Magnetic moments of MgHo4Co (F-43m)

The starting structure is Materials Project mp-1212342.

Method
VASP relaxed the atoms and the lattice in PBE, with PBE PAW potentials (Mg, Co, Ho_3), a 520 eV cutoff, Gaussian smearing of 0.1 eV and 4×4×4 k-points along the computed cell's own vectors. The spins are collinear and spin–orbit coupling is left out, so no moment has an orbital part. An atom's moment is the part within a sphere round it, so the atoms' moments needn't add up to the cell's.

Computing times, on virtual CPUs of a shared server
Method | k-points | Work | Runs | Total CPU time
PBE (VASP) | 4×4×4 | 1 cell of 24 atoms, relaxed | 4 | 4.7 h
A total includes any relaxation, mostly from another method's geometry, and further runs for band edges, spin states, other properties or references, whose cells and meshes can differ.

The 4f electrons of Ho are frozen in the core, as in Ho³⁺, so no computed moment includes theirs. By Hund's rules the free ion has 10 μB, from spin and orbit together, and a crystal's field can lower that. The PBE formation energy is against the pure elements, each relaxed by the same method, and has no fitted corrections. In a test on known compounds, such values lay typically 0.05 eV per atom from measured enthalpies, and over 0.18 in one case of ten. It doesn't show whether the crystal is stable against other compounds.

Structure
The crystal is cubic (F-43m). Its 24-atom cell in fractional coordinates:
a, b, c = 9.525, 9.525, 9.525 Å; α, β, γ = 60°, 60°, 60°
Mg 0.1708 0.4877 0.1708
Mg 0.1708 0.1708 0.1708
Mg 0.4877 0.1708 0.1708
Mg 0.1708 0.1708 0.4877
Co 0.6093 0.172 0.6093
Co 0.6093 0.6093 0.6093
Co 0.172 0.6093 0.6093
Co 0.6093 0.6093 0.172
Ho 0.406 0.7819 0.406
Ho 0.406 0.406 0.406
Ho 0.7819 0.406 0.406
Ho 0.406 0.406 0.7819
Ho 0.5636 0.9364 0.9364
Ho 0.9364 0.5636 0.5636
Ho 0.9364 0.9364 0.5636
Ho 0.5636 0.5636 0.9364
Ho 0.5636 0.9364 0.5636
Ho 0.9364 0.5636 0.9364
Ho 0.1873 0.8127 0.8127
Ho 0.8127 0.1873 0.1873
Ho 0.8127 0.8127 0.1873
Ho 0.1873 0.1873 0.8127
Ho 0.1873 0.8127 0.1873
Ho 0.8127 0.1873 0.8127

Spin moments in μB, without the 4f electrons of Ho, in the same order of atoms:
PBE: 0.00 0.00 0.00 0.00 0.00 0.00 0.00 0.00 0.00 0.00 0.00 0.00 0.00 0.00 0.00 0.00 0.00 0.00 0.00 0.00 0.00 0.00 0.00 0.00

Results
Net spin moment of the 24-atom cell, without the 4f electrons of Ho: PBE gives 0.00 μB
Formation energy: PBE gives −0.156 eV/atom
Volume: PBE gives 25.46 Å³ per atom

In PBE the state given has no atom with a moment of 0.1 μB or more, and no gap or one of under 0.1 eV. Its spins started with sizes of 2.5 μB on Co. The crystal was first relaxed from a start with parallel spins, and two other patterns of signs were then tried at that geometry. Both ended with much the same moments as the first. An order that wasn't tried may lie lower. The relaxation kept the symmetry of the atoms and their starting spins. Any distortions of under 0.02 Å were then averaged out.